Relaxed structures: AgF2

The crystal structure of AgF2 was changed from Pbca to fluorite or rutile. The composition was held, and the atoms and the lattice relaxed within each structure's symmetry.

AgF2 (Pbca), relaxed in LDA (SIESTA):
{"group": "Pbca", "cell": {"a": 5.166, "b": 5.509, "c": 5.404}, "sites": [["Ag", "4a", 0, 0, 0], ["F", "8c", 0.1772, 0.1861, 0.3572]]}

AgF2 (Fm-3m), unstable to distortion according to a learned potential, relaxed in LDA (SIESTA):
{"group": "Fm-3m", "cell": {"a": 5.277}, "sites": [["Ag", "4a", 0, 0, 0], ["F", "8c", 0.25, 0.25, 0.25]]}

AgF2 (P42/mnm), unstable to distortion according to a learned potential, relaxed in LDA (SIESTA):
{"group": "P4_2/mnm", "cell": {"a": 4.858, "c": 3.522}, "sites": [["Ag", "2a", 0, 0, 0], ["F", "4f", 0.1992, 0.8008, 0.5]]}
